Relaxed structures from a DFT study of Ni on C's site in SiC (F-43m)

They can include metastable forms and reference structures, such as a clean host or a free molecule. Learned potentials proposed many of the starting structures, and made any amorphous part.

A periodic cell (C35NiSi36), relaxed in HSE06:
72
Lattice="0 -4.3567 8.7134 8.7134 0 4.3567 -4.3567 8.7134 0" pbc="T T T"
Ni 1.086 1.415 1.083
C -1.147 3.303 1.099
Si 2.219 -0.04 2.184
Si -2.212 4.384 2.191
Si 0.009 6.522 2.175
Si -0.27 2.243 2.403
C 1.08 -1.092 3.265
C 3.272 1.096 3.26
C 1.081 3.272 3.284
C -1.095 5.45 3.27
C 3.261 5.434 3.262
C 1.092 7.621 3.262
C -1.223 1.053 3.397
Si 2.188 6.525 4.34
Si -0.017 -0.009 4.37
Si 4.364 0 4.351
Si 2.173 2.174 4.351
Si 6.529 2.179 4.366
Si -0.007 4.363 4.365
Si 4.352 4.352 4.354
Si -2.179 6.538 4.361
Si 4.316 8.673 4.351
C 3.278 -1.087 5.434
C 1.086 1.087 5.434
C -1.092 3.259 5.447
C 3.271 3.258 5.44
C 1.131 5.442 5.409
C 5.424 5.457 5.445
C 5.447 1.087 5.451
C -3.264 5.441 5.452
C 3.246 7.611 5.453
Si 0.007 -2.188 6.542
Si 2.191 0.013 6.519
Si 6.522 -0.007 6.548
Si 0.001 2.17 6.535
Si 4.357 2.181 6.536
Si -2.167 4.348 6.532
Si 2.188 4.35 6.526
Si 0.062 6.534 6.474
Si 4.342 6.537 6.537
C -0.955 5.404 7.495
C 1.103 -1.086 7.601
C 5.443 -1.098 7.621
C -1.082 1.073 7.627
C 3.278 1.085 7.622
C 1.107 3.248 7.616
C -3.266 3.261 7.631
C 5.43 3.273 7.637
C 3.262 5.443 7.626
Si 2.453 -2.116 8.487
Si 6.534 -2.182 8.712
Si 0.009 -0.017 8.726
Si 4.379 0.016 8.71
Si -2.177 2.166 8.712
Si 2.188 2.168 8.712
Si 0.023 4.338 8.693
Si 4.346 4.359 8.721
Si 6.476 2.185 8.776
C 5.444 -3.276 9.796
C 3.32 -1.066 9.801
C 7.621 -1.106 9.814
C 1.096 1.074 9.801
C 5.417 1.095 9.849
C -1.071 3.244 9.788
C 3.264 3.264 9.81
Si 4.367 -2.18 10.885
Si 2.175 -0.02 10.881
Si 6.532 -0.008 10.9
Si 4.342 2.173 10.908
Si 2.175 4.353 10.889
C 7.621 -3.262 11.988
C 5.445 -1.097 11.986

A periodic cell (C35NiSi36, charge +1, net moment 1 μB), relaxed in HSE06:
72
Lattice="0 -4.3567 8.7134 8.7134 0 4.3567 -4.3567 8.7134 0" pbc="T T T"
C -1.109 3.268 1.075
Ni 1.97 1.961 1.967
Si -0.113 2.235 2.237
Si -2.197 4.361 2.179
Si 0.001 6.517 2.178
Si 2.254 -0.118 2.253
C 1.073 -1.114 3.271
C -1.112 1.074 3.268
C 3.313 1.099 3.311
C 1.103 3.305 3.302
C -1.096 5.437 3.264
C 3.278 5.458 3.275
C 1.083 7.613 3.261
Si 6.528 2.169 4.35
Si -0.003 -0.001 4.351
Si 4.372 -0.016 4.368
Si 2.185 2.186 4.43
Si -0.016 4.362 4.368
Si 4.358 4.358 4.356
Si -2.182 6.514 4.365
Si 2.17 6.526 4.354
C 3.263 -1.097 5.439
C 1.078 1.085 5.446
C 5.448 1.084 5.446
C -1.097 3.258 5.442
C -3.279 5.434 5.443
C 1.086 5.441 5.439
C 5.439 5.445 5.442
C 3.279 3.278 5.46
C 3.245 7.604 5.45
Si -0.018 -2.187 6.515
Si 2.179 0 6.52
Si 6.524 -0.011 6.53
Si -0.01 2.177 6.537
Si 4.362 2.176 6.537
Si -2.191 4.344 6.524
Si 2.173 4.361 6.537
Si 0.006 6.532 6.517
Si 4.343 6.523 6.527
C 1.07 -1.092 7.6
C 5.437 -1.097 7.615
C -1.091 1.083 7.621
C 3.262 1.085 7.614
C -3.266 3.251 7.61
C 1.08 3.267 7.618
C 5.443 3.264 7.624
C -1.092 5.428 7.596
C 3.261 5.442 7.62
Si 2.245 -2.115 8.596
Si 6.533 -2.18 8.7
Si -0.003 -0.005 8.709
Si 4.367 0.012 8.696
Si -2.188 2.164 8.704
Si 2.174 2.18 8.699
Si 6.519 2.179 8.721
Si -0.01 4.354 8.707
Si 4.347 4.352 8.707
C 5.442 -3.279 9.783
C 7.617 -1.09 9.789
C 3.306 -1.049 9.812
C 1.084 1.088 9.789
C 5.442 1.088 9.799
C -1.088 3.241 9.786
C 3.262 3.258 9.793
Si 4.431 -2.176 10.89
Si 6.539 0.004 10.885
Si 2.186 0.072 10.894
Si 4.354 2.174 10.88
Si 2.167 4.34 10.873
C 7.59 -3.266 11.947
C 5.458 -1.08 11.985
Si 4.278 4.303 13.004

A periodic cell (C35NiSi36, charge -2), relaxed in HSE06:
72
Lattice="0 -4.3567 8.7134 8.7134 0 4.3567 -4.3567 8.7134 0" pbc="T T T"
Si 0.033 0.108 0.045
C -1.181 3.356 1.079
Ni 1.281 1.267 1.268
Si -0.214 2.25 2.249
Si -2.212 4.404 2.19
Si 0.045 6.494 2.191
Si 2.303 -0.173 2.319
C 3.343 1.074 3.337
C 1.097 3.277 3.261
C -1.079 5.436 3.286
C 3.271 5.447 3.268
C 1.117 7.618 3.276
C 1.091 -1.185 3.359
C -1.179 1.091 3.354
Si 0.003 0.007 4.34
Si 2.185 2.173 4.323
Si 4.399 -0.006 4.385
Si 6.529 2.199 4.354
Si 0.013 4.348 4.357
Si 4.354 4.364 4.356
Si -2.166 6.497 4.405
Si 2.219 6.55 4.364
C 3.29 -1.091 5.449
C 1.094 1.12 5.409
C -1.087 3.267 5.449
C 3.272 3.268 5.442
C 1.132 5.455 5.421
C 5.476 1.097 5.47
C -3.266 5.418 5.486
C 5.413 5.475 5.455
C 3.278 7.658 5.458
Si -0.006 -2.163 6.529
Si 2.192 0.043 6.486
Si 0.002 2.182 6.53
Si 4.365 2.188 6.535
Si 2.186 4.357 6.533
Si 0.043 6.533 6.51
Si 6.549 0.011 6.558
Si -2.169 4.344 6.558
Si 4.349 6.56 6.552
C 1.083 -1.004 7.516
C -1.007 5.432 7.532
C 5.447 -1.087 7.624
C -1.092 1.093 7.617
C 3.278 1.098 7.615
C 1.095 3.264 7.625
C 5.434 3.285 7.636
C 3.257 5.449 7.632
C -3.267 3.283 7.655
Si 2.257 -2.1 8.489
Si 6.527 -2.172 8.714
Si 0.004 -0.002 8.707
Si 4.358 0.003 8.713
Si -2.174 2.186 8.728
Si 2.189 2.176 8.714
Si -0.02 4.349 8.719
Si 4.35 4.367 8.727
Si 6.503 2.19 8.751
C 5.436 -3.275 9.798
C 3.29 -1.09 9.792
C 7.612 -1.081 9.794
C 1.125 1.06 9.798
C 5.415 1.108 9.835
C -1.011 3.169 9.815
C 3.265 3.273 9.813
Si 4.337 -2.2 10.883
Si 2.193 -0.025 10.876
Si 6.525 0.006 10.893
Si 4.355 2.196 10.923
Si 2.18 4.37 10.896
C 7.607 -3.244 11.966
C 5.429 -1.088 11.972

A periodic cell (C35NiSi36, charge -4), relaxed in HSE06:
72
Lattice="0 -4.3567 8.7134 8.7134 0 4.3567 -4.3567 8.7134 0" pbc="T T T"
Ni 1.301 0.925 0.919
C -1.098 3.283 1.077
Si 0.034 2.109 2.095
Si -2.171 4.356 2.177
Si 0.01 6.522 2.191
Si 2.276 -0.124 2.38
C 1.1 3.262 3.244
C -1.079 1.086 3.285
C -1.088 5.43 3.279
C 3.266 5.45 3.265
C 1.09 7.612 3.274
C 1.082 -1.179 3.382
C 3.338 1.091 3.366
Si 2.188 2.196 4.339
Si 6.529 2.197 4.347
Si -0.004 4.329 4.348
Si 4.145 8.673 4.317
Si 0 -0.004 4.365
Si 4.393 -0.005 4.395
Si -2.154 2.183 4.355
Si 4.352 4.366 4.354
Si -2.17 6.494 4.408
Si 2.157 6.503 4.352
C 1.09 1.129 5.421
C 1.08 5.426 5.434
C 3.278 -1.09 5.456
C 5.48 1.095 5.472
C -1.097 3.275 5.453
C 3.271 3.281 5.451
C -3.282 5.418 5.486
C 5.435 5.457 5.459
C 3.184 7.55 5.461
Si 2.186 0.045 6.501
Si -0.014 2.195 6.542
Si 4.367 2.196 6.537
Si 2.175 4.358 6.546
Si 0.009 6.531 6.534
Si -0.013 -2.169 6.557
Si 6.556 -0.002 6.556
Si -2.192 4.357 6.574
Si 4.35 6.555 6.554
C 1.066 -0.975 7.536
C 5.447 -1.083 7.622
C -1.112 1.114 7.63
C 3.273 1.111 7.611
C -3.293 3.273 7.643
C 1.078 3.274 7.631
C 5.455 3.273 7.628
C 3.259 5.443 7.635
C -1.073 5.456 7.579
Si 2.264 -1.963 8.593
Si 6.52 -2.169 8.712
Si -0.01 0.015 8.701
Si 4.386 0.042 8.7
Si -2.196 2.215 8.735
Si 2.172 2.184 8.704
Si -0.05 4.362 8.712
Si 4.351 4.35 8.718
C 5.399 -3.264 9.781
C 7.609 -1.088 9.808
C 3.336 -0.986 9.798
C 1.101 1.077 9.805
C 5.463 1.116 9.799
C -1.047 3.217 9.822
C 3.255 3.264 9.798
Si 4.319 -2.17 10.884
Si 2.193 -0.005 10.886
Si 6.528 0.01 10.901
Si 4.352 2.186 10.893
Si 2.128 4.351 10.859
C 7.519 -3.259 11.908
C 5.431 -1.08 11.978

A periodic cell (C35NiSi36, charge -3, net moment 1 μB), relaxed in HSE06:
72
Lattice="0 -4.3567 8.7134 8.7134 0 4.3567 -4.3567 8.7134 0" pbc="T T T"
Si 0.035 0.099 0.073
C -1.187 3.353 1.077
Ni 1.299 1.268 1.268
Si -0.207 2.248 2.229
Si -2.213 4.401 2.188
Si 0.046 6.491 2.19
Si 2.287 -0.193 2.307
C -1.169 1.092 3.349
C 3.329 1.073 3.323
C 1.097 3.273 3.258
C -1.079 5.434 3.284
C 3.272 5.446 3.266
C 1.117 7.617 3.276
C 1.087 -1.193 3.363
Si 0.001 0.007 4.345
Si 2.184 2.173 4.324
Si 4.393 -0.003 4.379
Si 6.528 2.195 4.354
Si 0.011 4.351 4.36
Si 4.353 4.364 4.357
Si -2.165 6.493 4.408
Si 2.217 6.543 4.366
C 3.287 -1.088 5.446
C 1.092 1.121 5.411
C 3.27 3.267 5.44
C 1.128 5.455 5.422
C 5.472 1.095 5.467
C -1.086 3.273 5.452
C -3.267 5.418 5.486
C 5.413 5.473 5.455
C 3.274 7.645 5.461
Si -0.007 -2.165 6.532
Si 2.191 0.046 6.485
Si -0.001 2.181 6.532
Si 4.365 2.188 6.532
Si 2.183 4.358 6.532
Si 0.039 6.534 6.509
Si 6.549 0.012 6.555
Si -2.168 4.351 6.561
Si 4.343 6.551 6.553
C 1.08 -0.998 7.511
C -1.015 5.441 7.537
C 5.448 -1.085 7.623
C -1.093 1.093 7.62
C 3.278 1.101 7.614
C 1.092 3.265 7.626
C 5.435 3.283 7.637
C 3.256 5.444 7.634
C -3.266 3.286 7.66
Si 2.263 -2.067 8.502
Si 6.526 -2.176 8.716
Si 0.002 -0.006 8.708
Si 4.368 0.018 8.711
Si -2.174 2.183 8.73
Si 2.187 2.175 8.716
Si -0.025 4.353 8.722
Si 4.349 4.365 8.729
Si 6.512 2.191 8.753
C 5.436 -3.277 9.799
C 3.307 -1.067 9.788
C 7.612 -1.084 9.796
C 1.123 1.056 9.798
C 5.426 1.115 9.834
C -1.01 3.164 9.814
C 3.265 3.27 9.813
Si 4.336 -2.197 10.877
Si 2.196 -0.025 10.872
Si 6.527 0.007 10.892
Si 4.358 2.197 10.922
Si 2.183 4.37 10.896
C 7.614 -3.25 11.975
C 5.43 -1.089 11.97

A periodic cell (C35NiSi36, charge -1, net moment 1 μB), relaxed in HSE06:
72
Lattice="0 -4.3567 8.7134 8.7134 0 4.3567 -4.3567 8.7134 0" pbc="T T T"
Si 0.004 0.05 0.025
C -1.175 3.339 1.086
Ni 1.205 1.324 1.224
Si -2.217 4.397 2.188
Si 0.034 6.499 2.182
Si 2.282 -0.133 2.254
Si -0.258 2.262 2.324
C 1.09 -1.142 3.313
C 3.308 1.081 3.296
C 1.089 3.277 3.273
C -1.088 5.443 3.278
C 3.264 5.442 3.264
C 1.105 7.618 3.268
C -1.203 1.074 3.375
Si 2.178 2.174 4.334
Si -0.007 0.001 4.354
Si 4.385 -0.003 4.368
Si 6.529 2.191 4.356
Si 0.003 4.356 4.361
Si 4.352 4.359 4.353
Si -2.173 6.515 4.386
Si 2.205 6.54 4.353
C 3.285 -1.089 5.439
C 1.09 1.105 5.418
C -1.09 3.264 5.448
C 3.27 3.263 5.438
C 1.131 5.45 5.415
C 5.415 5.469 5.448
C 5.462 1.093 5.459
C -3.266 5.428 5.469
C 3.265 7.639 5.454
Si -0.001 -2.173 6.534
Si 2.19 0.028 6.499
Si 0.001 2.175 6.53
Si 4.361 2.186 6.533
Si -2.168 4.345 6.545
Si 2.187 4.354 6.527
Si 0.051 6.534 6.493
Si 4.344 6.55 6.543
Si 6.536 0.003 6.553
C -0.983 5.418 7.514
C 5.444 -1.091 7.622
C 1.096 -1.043 7.551
C -1.087 1.082 7.619
C 3.278 1.092 7.615
C -3.267 3.275 7.644
C 1.102 3.255 7.617
C 5.43 3.281 7.636
C 3.259 5.447 7.627
Si 2.345 -2.115 8.49
Si 6.53 -2.175 8.711
Si 0.007 -0.014 8.713
Si 4.367 0.01 8.71
Si -2.176 2.174 8.716
Si 2.189 2.171 8.711
Si 0.003 4.341 8.703
Si 4.346 4.363 8.723
Si 6.488 2.189 8.763
C 5.44 -3.277 9.793
C 3.303 -1.081 9.793
C 7.617 -1.092 9.801
C 1.113 1.062 9.796
C 5.414 1.103 9.841
C -1.029 3.193 9.799
C 3.263 3.269 9.811
Si 4.353 -2.191 10.88
Si 2.186 -0.024 10.876
Si 6.528 0 10.893
Si 4.348 2.187 10.916
Si 2.177 4.363 10.892
C 7.611 -3.252 11.973
C 5.435 -1.091 11.975

A periodic cell (C35NiSi36, net moment 2 μB), relaxed in HSE06:
72
Lattice="0 -4.3567 8.7134 8.7134 0 4.3567 -4.3567 8.7134 0" pbc="T T T"
Ni 0.989 1.139 1.014
C -1.103 3.284 1.099
Si -2.194 4.373 2.189
Si 2.181 4.35 2.178
Si 0.002 6.523 2.176
Si 2.27 -0.01 2.258
Si -0.122 2.28 2.373
C 1.089 -1.084 3.277
C -1.144 1.081 3.343
C 3.317 1.108 3.311
C 1.1 3.316 3.326
C -1.094 5.449 3.274
C 3.265 5.436 3.264
C 1.084 7.616 3.261
Si 2.16 6.505 4.344
Si -0.001 0.004 4.372
Si 4.386 0.003 4.375
Si 2.191 2.191 4.371
Si 6.541 2.175 4.363
Si -0.009 4.378 4.388
Si 4.36 4.359 4.358
Si -2.177 6.535 4.368
C 3.278 -1.085 5.443
C 1.094 1.098 5.443
C 1.099 5.444 5.444
C 5.439 5.457 5.448
C 3.222 7.577 5.444
C 5.467 1.091 5.463
C -1.093 3.268 5.453
C 3.28 3.273 5.456
C -3.269 5.442 5.452
Si -0.001 -2.185 6.536
Si 2.189 0.011 6.523
Si 6.548 0.003 6.543
Si 0.001 2.18 6.538
Si 4.367 2.183 6.541
Si -2.181 4.353 6.536
Si 2.187 4.361 6.538
Si 0.035 6.542 6.51
Si 4.355 6.544 6.533
C 1.094 -1.083 7.614
C 5.453 -1.087 7.619
C -1.081 1.087 7.632
C 3.276 1.087 7.619
C -3.27 3.212 7.573
C 1.097 3.262 7.62
C 5.443 3.273 7.636
C -1.028 5.433 7.559
C 3.27 5.453 7.628
Si 2.358 -2.1 8.601
Si 6.537 -2.172 8.712
Si 0.009 -0.005 8.723
Si 4.384 0.017 8.704
Si -2.184 2.178 8.713
Si 2.181 2.171 8.705
Si 0.002 4.354 8.696
Si 4.35 4.36 8.717
Si 6.508 2.185 8.752
C 5.425 -3.265 9.778
C 3.32 -1.05 9.81
C 7.627 -1.09 9.81
C 1.096 1.081 9.803
C 5.442 1.083 9.812
C -1.079 3.262 9.795
C 3.258 3.259 9.794
Si 4.374 -2.169 10.895
Si 6.541 0.002 10.9
Si 4.342 2.145 10.868
Si 2.14 4.349 10.852
C 7.559 -3.267 11.917
C 5.457 -1.085 11.991
Si 4.193 4.207 12.898

A periodic cell (C35NiSi36, charge +2), relaxed in DD-RSH-CAM:
72
Lattice="0 -4.3567 8.7134 8.7134 0 4.3567 -4.3567 8.7134 0" pbc="T T T"
C -1.125 3.281 1.072
Ni 1.885 1.879 1.887
Si -2.208 4.367 2.183
Si 0.014 6.51 2.179
Si 2.257 -0.174 2.256
Si -0.17 2.254 2.254
C 1.067 -1.128 3.28
C -1.132 1.073 3.279
C 3.277 1.09 3.273
C 1.096 3.276 3.272
C -1.092 5.435 3.261
C 3.275 5.457 3.273
C 1.092 7.619 3.262
Si -0.008 -0.002 4.355
Si 4.361 -0.02 4.359
Si 2.18 2.183 4.407
Si 6.511 2.179 4.359
Si -0.016 4.357 4.361
Si 4.353 4.353 4.356
Si -2.179 6.506 4.367
Si 2.175 6.529 4.35
C 3.261 -1.098 5.435
C 1.078 1.089 5.435
C 5.432 1.085 5.438
C -1.095 3.254 5.44
C -3.276 5.433 5.444
C 1.103 5.442 5.427
C 5.435 5.445 5.44
C 3.271 3.271 5.451
C 3.277 7.642 5.462
Si -0.006 -2.177 6.505
Si 2.181 0.012 6.51
Si 6.504 -0.001 6.535
Si -0.005 2.177 6.535
Si 4.351 2.177 6.535
Si -2.176 4.352 6.512
Si 2.176 4.355 6.534
Si 0.018 6.535 6.506
Si 4.348 6.511 6.535
C 1.069 -1.078 7.585
C 5.436 -1.1 7.618
C -1.089 1.081 7.617
C 3.259 1.084 7.618
C -3.247 3.28 7.637
C 1.085 3.265 7.618
C 5.436 3.262 7.624
C -1.072 5.429 7.586
C 3.257 5.441 7.621
Si 2.254 -2.104 8.543
Si 6.534 -2.181 8.703
Si -0.001 0 8.709
Si 4.356 0.005 8.694
Si -2.176 2.15 8.711
Si 2.177 2.181 8.704
Si 6.504 2.181 8.73
Si 0.007 4.353 8.707
Si 4.347 4.352 8.706
C 5.452 -3.275 9.799
C 3.277 -1.085 9.808
C 7.613 -1.09 9.792
C 1.093 1.082 9.793
C 5.427 1.087 9.815
C -1.072 3.229 9.782
C 3.267 3.263 9.803
Si 4.412 -2.18 10.891
Si 2.185 0.049 10.891
Si 6.535 0.001 10.888
Si 4.351 2.175 10.885
Si 2.177 4.344 10.882
C 7.633 -3.25 11.991
C 5.45 -1.085 11.981
Si 4.27 4.269 12.98

A periodic cell (C35NiSi36, charge +1, net moment 1 μB), relaxed in DD-RSH-CAM:
72
Lattice="0 -4.3567 8.7134 8.7134 0 4.3567 -4.3567 8.7134 0" pbc="T T T"
Ni 1.084 1.362 1.081
C -1.125 3.293 1.091
Si 2.24 -0.073 2.232
Si -2.21 4.387 2.191
Si 0.012 6.526 2.177
Si -0.244 2.309 2.412
C 1.077 -1.096 3.277
C 3.274 1.099 3.265
C 1.091 3.285 3.289
C 3.264 5.438 3.264
C -1.094 5.453 3.27
C 1.092 7.624 3.262
C -1.182 1.067 3.359
Si 2.179 6.525 4.341
Si -0.01 -0.002 4.375
Si 4.37 0.002 4.356
Si 2.18 2.181 4.359
Si 6.526 2.178 4.361
Si -0.009 4.377 4.375
Si 4.355 4.354 4.354
Si -2.178 6.533 4.37
C 3.277 -1.083 5.436
C 1.085 1.099 5.434
C -1.092 3.266 5.448
C 3.272 3.265 5.442
C 1.123 5.447 5.423
C 5.43 5.458 5.443
C 5.448 1.092 5.451
C -3.266 5.442 5.452
C 3.252 7.615 5.453
Si 0.003 -2.182 6.53
Si 2.193 0.028 6.508
Si 6.522 0.001 6.541
Si 0 2.178 6.538
Si 4.359 2.187 6.535
Si -2.174 4.353 6.528
Si 2.189 4.354 6.532
Si 0.054 6.545 6.485
Si 4.347 6.535 6.539
C -0.994 5.42 7.532
C 1.093 -1.071 7.595
C 5.447 -1.09 7.621
C -1.084 1.08 7.627
C 3.275 1.092 7.62
C -3.262 3.255 7.618
C 1.1 3.258 7.618
C 5.437 3.275 7.634
C 3.264 5.447 7.626
Si 2.425 -2.05 8.477
Si 6.538 -2.176 8.711
Si 0.009 0.001 8.72
Si 4.379 0.022 8.704
Si -2.177 2.168 8.711
Si 2.185 2.177 8.71
Si 0.022 4.347 8.701
Si 4.348 4.361 8.718
Si 6.485 2.191 8.766
C 5.446 -3.269 9.794
C 3.303 -1.072 9.804
C 7.621 -1.096 9.81
C 1.096 1.082 9.8
C 5.427 1.091 9.837
C -1.075 3.253 9.789
C 3.265 3.267 9.806
Si 4.371 -2.181 10.887
Si 2.176 -0.002 10.882
Si 6.535 -0.005 10.901
Si 4.342 2.169 10.892
Si 2.171 4.355 10.881
C 7.62 -3.26 11.98
C 5.446 -1.094 11.984
Si 4.293 4.279 13.013

A periodic cell (C35NiSi36), relaxed in DD-RSH-CAM:
72
Lattice="0 -4.3567 8.7134 8.7134 0 4.3567 -4.3567 8.7134 0" pbc="T T T"
Ni 1.085 1.429 1.082
C -1.146 3.301 1.097
Si 2.214 -0.038 2.181
Si -2.211 4.382 2.191
Si 0.008 6.524 2.175
Si -0.272 2.247 2.407
C 1.079 -1.091 3.264
C 3.271 1.096 3.259
C 1.083 3.27 3.284
C -1.095 5.449 3.27
C 3.261 5.434 3.262
C 1.092 7.621 3.262
C -1.222 1.051 3.396
Si 2.188 6.526 4.34
Si -0.017 -0.01 4.371
Si 4.363 -0.001 4.35
Si 2.173 2.174 4.351
Si 6.529 2.178 4.366
Si -0.007 4.362 4.364
Si 4.352 4.352 4.354
Si -2.179 6.538 4.36
Si 4.32 8.675 4.355
C 3.278 -1.088 5.434
C 1.086 1.087 5.434
C -1.092 3.258 5.447
C 3.271 3.258 5.44
C 1.131 5.443 5.409
C 5.424 5.457 5.445
C 5.446 1.086 5.451
C -3.264 5.441 5.451
C 3.248 7.612 5.453
Si 0.006 -2.188 6.541
Si 2.191 0.011 6.519
Si 6.521 -0.008 6.548
Si 0.001 2.17 6.536
Si 4.356 2.18 6.537
Si -2.167 4.347 6.531
Si 2.188 4.35 6.526
Si 0.061 6.533 6.475
Si 4.342 6.537 6.537
C -0.956 5.403 7.495
C 1.1 -1.087 7.601
C 5.443 -1.099 7.621
C -1.082 1.073 7.627
C 3.277 1.084 7.622
C 1.107 3.247 7.616
C -3.266 3.262 7.632
C 5.43 3.272 7.637
C 3.262 5.443 7.626
Si 2.455 -2.111 8.483
Si 6.534 -2.182 8.712
Si 0.009 -0.016 8.725
Si 4.378 0.015 8.71
Si -2.177 2.166 8.712
Si 2.188 2.168 8.712
Si 0.024 4.337 8.693
Si 4.346 4.358 8.72
Si 6.478 2.184 8.775
C 5.445 -3.277 9.797
C 3.319 -1.068 9.803
C 7.621 -1.107 9.814
C 1.096 1.074 9.801
C 5.417 1.095 9.849
C -1.072 3.246 9.788
C 3.264 3.263 9.81
Si 4.367 -2.181 10.886
Si 2.175 -0.019 10.881
Si 6.532 -0.008 10.901
Si 4.342 2.174 10.908
Si 2.176 4.353 10.889
C 7.623 -3.263 11.989
C 5.445 -1.098 11.986

A periodic cell (C35NiSi36, charge +1, net moment 1 μB), relaxed in DD-RSH-CAM:
72
Lattice="0 -4.3567 8.7134 8.7134 0 4.3567 -4.3567 8.7134 0" pbc="T T T"
C -1.109 3.268 1.075
Ni 1.97 1.961 1.967
Si -0.113 2.235 2.237
Si -2.197 4.361 2.179
Si 0.001 6.517 2.178
Si 2.254 -0.118 2.253
C 1.073 -1.114 3.271
C -1.112 1.074 3.268
C 3.313 1.099 3.311
C 1.103 3.305 3.302
C -1.096 5.437 3.264
C 3.278 5.458 3.275
C 1.083 7.613 3.261
Si 6.528 2.169 4.35
Si -0.003 -0.001 4.351
Si 4.372 -0.016 4.368
Si 2.185 2.186 4.43
Si -0.016 4.362 4.368
Si 4.358 4.358 4.356
Si -2.182 6.514 4.365
Si 2.17 6.526 4.354
C 3.263 -1.097 5.439
C 1.078 1.085 5.446
C 5.448 1.084 5.446
C -1.097 3.258 5.442
C -3.279 5.434 5.443
C 1.086 5.441 5.439
C 5.439 5.445 5.442
C 3.279 3.278 5.46
C 3.245 7.604 5.45
Si -0.018 -2.187 6.515
Si 2.179 0 6.52
Si 6.524 -0.011 6.53
Si -0.01 2.177 6.537
Si 4.362 2.176 6.537
Si -2.191 4.344 6.524
Si 2.173 4.361 6.537
Si 0.006 6.532 6.517
Si 4.343 6.523 6.527
C 1.07 -1.092 7.6
C 5.437 -1.097 7.615
C -1.091 1.083 7.621
C 3.262 1.085 7.614
C -3.266 3.251 7.61
C 1.08 3.267 7.618
C 5.443 3.264 7.624
C -1.092 5.428 7.596
C 3.261 5.442 7.62
Si 2.245 -2.115 8.596
Si 6.533 -2.18 8.7
Si -0.003 -0.005 8.709
Si 4.367 0.012 8.696
Si -2.188 2.164 8.704
Si 2.174 2.18 8.699
Si 6.519 2.179 8.721
Si -0.01 4.354 8.707
Si 4.347 4.352 8.707
C 5.442 -3.279 9.783
C 7.617 -1.09 9.789
C 3.306 -1.049 9.812
C 1.084 1.088 9.789
C 5.442 1.088 9.799
C -1.088 3.241 9.786
C 3.262 3.258 9.793
Si 4.431 -2.176 10.89
Si 6.539 0.004 10.885
Si 2.186 0.072 10.894
Si 4.354 2.174 10.88
Si 2.167 4.34 10.873
C 7.59 -3.266 11.947
C 5.458 -1.08 11.985
Si 4.278 4.303 13.004

A periodic cell (C35NiSi36, charge -2), relaxed in DD-RSH-CAM:
72
Lattice="0 -4.3567 8.7134 8.7134 0 4.3567 -4.3567 8.7134 0" pbc="T T T"
Si 0.036 0.111 0.049
C -1.179 3.356 1.077
Ni 1.288 1.282 1.278
Si -2.212 4.403 2.19
Si 0.043 6.495 2.192
Si 2.306 -0.174 2.32
Si -0.218 2.255 2.253
C 3.34 1.074 3.335
C 1.098 3.274 3.259
C -1.08 5.436 3.284
C 3.271 5.447 3.268
C 1.116 7.619 3.275
C 1.089 -1.181 3.354
C -1.178 1.089 3.352
Si 0.002 0.007 4.342
Si 2.185 2.173 4.325
Si 4.397 -0.007 4.385
Si 6.531 2.197 4.354
Si 0.011 4.348 4.356
Si 4.352 4.363 4.356
Si -2.166 6.498 4.403
Si 2.218 6.55 4.363
C 3.289 -1.092 5.448
C 1.093 1.119 5.41
C -1.088 3.267 5.448
C 3.271 3.267 5.442
C 1.131 5.454 5.42
C 5.475 1.097 5.469
C -3.265 5.419 5.485
C 5.412 5.473 5.454
C 3.279 7.659 5.457
Si -0.007 -2.164 6.529
Si 2.193 0.042 6.488
Si 0.001 2.183 6.531
Si 4.364 2.187 6.535
Si 2.186 4.357 6.533
Si 0.041 6.532 6.511
Si 6.548 0.01 6.557
Si -2.169 4.343 6.558
Si 4.347 6.559 6.551
C 1.081 -1.007 7.519
C -1.008 5.43 7.535
C 5.447 -1.088 7.624
C -1.092 1.094 7.617
C 3.277 1.096 7.616
C 1.095 3.264 7.625
C 5.434 3.284 7.635
C 3.257 5.449 7.631
C -3.268 3.284 7.656
Si 2.262 -2.097 8.486
Si 6.528 -2.172 8.713
Si 0.003 0.002 8.706
Si 4.356 0.001 8.713
Si -2.176 2.184 8.727
Si 2.191 2.176 8.713
Si 6.504 2.189 8.75
Si -0.018 4.349 8.719
Si 4.35 4.366 8.725
C 5.437 -3.275 9.799
C 3.287 -1.094 9.794
C 7.613 -1.082 9.795
C 1.125 1.062 9.798
C 5.415 1.107 9.835
C -1.015 3.171 9.813
C 3.266 3.273 9.813
Si 4.338 -2.2 10.884
Si 2.194 -0.022 10.876
Si 6.526 0.006 10.893
Si 4.355 2.196 10.923
Si 2.182 4.37 10.896
C 7.611 -3.246 11.967
C 5.429 -1.089 11.972
